ScIn3S6 (R3)

The starting structure is a calculated one from the Alexandria database (agm006017870).

r2SCAN: meta-GGA DFT (our DFT code), gave the structure
HSE06: hybrid DFT (VASP), at the r2SCAN geometry
PBEsol: plane-wave DFT (our DFT code), relaxed for itself

Computing times, on virtual CPUs of a shared AMD EPYC server
Method | k-points | One run
r2SCAN (our DFT code) | 5×5×5 | 52 s on 1 CPU
PBEsol (our DFT code) | 5×5×5 | 44 s on 1 CPU
r2SCAN+D3(BJ) (our DFT code) | 5×5×5 | 87 s on 1 CPU
TASK (GPAW) | 5×5×5 | not given
M08-SO (VASP) | 3×3×3 | not given
HSE06 (VASP) | 3×3×3 | not given
RPA@r2SCAN (VASP) | n/a | not given
One run is the wall time to compute the 10-atom cell from scratch, at fixed geometry with those k-points, plus any analysis of its bands, orbitals and charges, which differs between methods. The RPA's time for a cell covers about twenty starts of its program, on the primitive cell and several k-meshes, which count as one run.

The formation energy's elemental references include the S8 molecule.

The crystal is trigonal (R3). Its primitive cell in extended XYZ format, in Å:
10
Lattice="3.2852 1.8967 5.8974 -3.2852 1.8967 5.8974 0 -3.7934 5.8974" pbc="T T T"
S 1.314 -1.884 10.053
S -2.288 -0.196 10.053
S 0.975 2.08 10.053
S 2.001 0.044 7.094
S -0.963 -1.755 7.094
S -1.038 1.711 7.094
Sc 0 0 17.683
In 0 0 14.056
In 0 0 8.888
In 0 0 5.251

Sc has 6 S at 2.56 to 2.62 Å; In has 6 S at 2.56 to 2.73 Å.

Property | r2SCAN | HSE06 | PBEsol
Band gap (eV) | 1.89 | 2.33 | 1.44
Formation energy (eV/atom) | −1.113 | n/a | −0.913
Volume per atom (Å³) | 22.05 | n/a | 21.64
Mean static permittivity | 19.8 | n/a | 21.4
Bulk modulus (GPa) | n/a | n/a | 82
Harmonic-mean hole mass (m_e) | 0.95 | n/a | 0.89

In r2SCAN the gap is indirect; the valence edge is mainly S p; the conduction edge is mainly In s and Sc d. M08-SO typically makes a semiconductor's gap 1.7 eV too wide. The hybrid M08-SO in the program VASP disagrees on the band gap, giving 4.32 eV.

At 0 K, r2SCAN finds no imaginary vibration at the zone centre. The RPA's numerical error is about 5 meV per atom in a crystal with a clear gap and 15 in one without, or at times three times that, so it doesn't resolve smaller differences. In RPA@r2SCAN (VASP), at the r2SCAN geometry, this crystal's formation energy from the elements is −1.155 eV/atom.